PdCo2Ni (P4/mmm)

PdCo2Ni was modelled from IrCo2Ni (P4/mmm; itself made from Co by substitution) by replacing Ir by Pd.

Method
Structure relaxed by PBEsol in the program VASP. Also run on that structure: r2SCAN (VASP). Relaxed separately: the machine-learned potential PET-OMat-S.

Computing times, on virtual CPUs of a shared server
Method | k-points | One run
PBEsol (VASP) | 14×14×5 | 3.7 min on 1 CPU
r2SCAN (VASP) | 14×14×5 | 8.5 min on 2 CPUs
PET-OMat-S | n/a | under 1 s on 1 CPU
One run is the wall time to compute the 4-atom cell from scratch, at fixed geometry with those k-points, plus any analysis of its bands, orbitals and charges, which differs between methods.

The plasma energy is the unscreened one, from the bands' slopes on the Fermi surface, which was sampled on a fine grid of its own, and not on the k-mesh. It is not the plasmon's energy, which is shifted by transitions between bands. Among metals that have been measured, Drude fits to optical data mostly come within 10% of such values for simple and noble metals. They are up to about 40% lower for transition metals and their compounds, and lower still for strongly correlated ones. The mean over directions is a root mean square. Bulk PdCo2Ni was computed with parallel spins. At its relaxed geometry under PBEsol, the lower of two antiparallel starts ends about 45 meV per magnetic atom higher, and no other order was tried.

Structure
Tetragonal, P4/mmm (No. 123), with a = 2.540 Å, c = 7.158 Å
Co 2g (0, 0, 0.234)
Ni 1c (1/2, 1/2, 0)
Pd 1d (1/2, 1/2, 1/2)

Properties
Formation energy (eV/atom): PBEsol gives 0.081, PET-OMat-S gives 0.068
Spin moment per atom (μB): PBEsol gives 1.10, r2SCAN gives 1.23
Volume per atom (Å³): PBEsol gives 11.55, PET-OMat-S gives 12.10
Drude plasma energy (mean over directions), in eV: PBEsol gives 6.54

It has no band gap in PBEsol, and the states at the Fermi level are mainly Co d and Ni d.

Stability
At 0 K, PET-OMat-S finds no imaginary vibration in a supercell of 64 atoms. In PBEsol it is unstable against its elements.